Orthorhombic NbMo2 from first principles

This crystal was built from WMo2 (Cmmm) by replacing W by Nb.

r2SCAN: meta-GGA DFT (our DFT code), gave the structure
PBEsol: plane-wave DFT (our DFT code), relaxed for itself

Computing times, on virtual CPUs of a shared AMD EPYC server
Method | k-points | One run
r2SCAN (our DFT code) | 8×8×11 | 40 s on 1 CPU
PBEsol (our DFT code) | 8×8×11 | 36 s on 1 CPU
LAK (VASP) | 8×8×11 | not given
mBEEF (VASP) | 8×8×11 | not given
HSE06 (our DFT code) | 7×7×9 | 95 s on 6 CPUs
HISS (our DFT code) | 7×7×9 | 57 s on 6 CPUs
One run is the wall time to compute the 6-atom cell from scratch, at fixed geometry with those k-points, plus any analysis of its bands, orbitals and charges, which differs between methods.

The plasma energy is the unscreened one, from the bands' slopes on the Fermi surface, which was sampled on a fine grid of its own, and not on the k-mesh. It is not the plasmon's energy, which is shifted by transitions between bands. Among metals that have been measured, Drude fits to optical data mostly come within 10% of such values for simple and noble metals. They are up to about 40% lower for transition metals and their compounds, and lower still for strongly correlated ones. The mean over directions is a root mean square. The resistivity is only the part that phonons cause in a perfect, ordered crystal, by the Boltzmann equation with harmonic phonons and no thermal expansion. In tests, half of 74 compounds measured 1.1 to 2 times r2SCAN's value, or 1.2 to 2.1 times PBEsol's, in part from their defects. A quarter measured more, carbides often several times as much, and a few about a third less than was computed. The mean over directions is the inverse of the mean conductivity, and is near a polycrystal's value.

Formation energy (eV/atom): r2SCAN gives −0.110, PBEsol gives −0.105
Volume per atom (Å³): r2SCAN gives 16.33, PBEsol gives 15.97
Resistivity from phonons at 300 K (mean over directions), in μΩ cm: r2SCAN gives 4.64, PBEsol gives 4.45
Drude plasma energy (mean over directions), in eV: r2SCAN gives 7.71, PBEsol gives 7.84

It has no band gap in r2SCAN, and the states at the Fermi level are mainly Mo d. It has none in HSE06 or HISS either.

At 0 K, r2SCAN finds no imaginary vibration in a supercell of 216 atoms.

data_NbMo2
_symmetry_space_group_name_H-M 'Cmmm'
_symmetry_Int_Tables_number 65
_cell_length_a 4.527
_cell_length_b 13.55
_cell_length_c 3.194
_cell_angle_alpha 90
_cell_angle_beta 90
_cell_angle_gamma 90
loop_
_atom_site_label
_atom_site_fract_x
_atom_site_fract_y
_atom_site_fract_z
Mo1 0 0 0
Mo2 0 0.5 0.5
Mo3 0 0.1637 0.5
Nb1 0 0.334 0